Sc6In3P2N (C2/m)

Sc6In3P2N was derived from Sc2InN (R-3m) by replacing 66.7% of the N by P in an ordered pattern.

Method
We optimised the atoms and lattice with plane-wave r2SCAN in our DFT code, keeping the symmetry. For comparison we relaxed it with PBEsol (our DFT code), the machine-learned potential PET-OMat-S and SOGGA11 (VASP).

Computing times, on virtual CPUs of a shared AMD EPYC server
Method | k-points | One run
r2SCAN (our DFT code) | 7×7×4 | 96 s on 1 CPU
PBEsol (our DFT code) | 7×7×4 | 65 s on 1 CPU
SOGGA11 (VASP) | 7×7×4 | not given
r2SCAN+D3(BJ) (our DFT code) | 7×7×4 | 73 s on 1 CPU
PET-OMat-S | n/a | under 1 s on 1 CPU
One run is the wall time to compute the 12-atom cell from scratch, at fixed geometry with those k-points, plus any analysis of its bands, orbitals and charges, which differs between methods.

The formation energy's elemental references include orthorhombic P. SOGGA11 is a GGA of the Minnesota family, which keeps the gradient expansion to second order and was otherwise fitted to molecules. The density of states is a broadened average over interpolated bands, and can be 20% or more from the value at the Fermi level itself.

Structure
The crystal is monoclinic (C2/m). Its primitive cell in fractional coordinates:
a, b, c = 6.12, 6.125, 7.799 Å; α, β, γ = 105.23°, 82.45°, 120.02°
P 0.332 0.166 0.5
P 0.668 0.834 0.5
N 0 0.5 0.5
Sc 0 0.741 0.3185
Sc 0.3032 0.44 0.3198
Sc 0.6968 0.1367 0.3198
Sc 0.6968 0.56 0.6802
Sc 0 0.259 0.6815
Sc 0.3032 0.8633 0.6802
In 0 0 0
In 0.3498 0.6749 0
In 0.6502 0.3251 0

Properties
Property | r2SCAN | PBEsol | PET-OMat-S | SOGGA11
Formation energy (eV/atom) | −1.130 | −1.046 | −0.997 | −1.085
Volume per atom (Å³) | 20.35 | 19.75 | 20.56 | 21.38
Bulk modulus (GPa) | n/a | 80 | 71 | n/a
Density of states within 0.4 eV of E_F (states/eV per atom) | 0.46 | 0.52 | n/a | 0.54
Shear modulus (GPa) | n/a | 44 | 43 | n/a
Debye temperature from elasticity (K) | n/a | 368 | 366 | n/a

It has no band gap in r2SCAN, and the states at the Fermi level are mainly Sc d.

Stability
At 0 K, r2SCAN finds no imaginary vibration at the zone centre. Its r2SCAN energy of mixing from Sc2InN and Sc2InP in the R-3m structure is +41 meV/atom.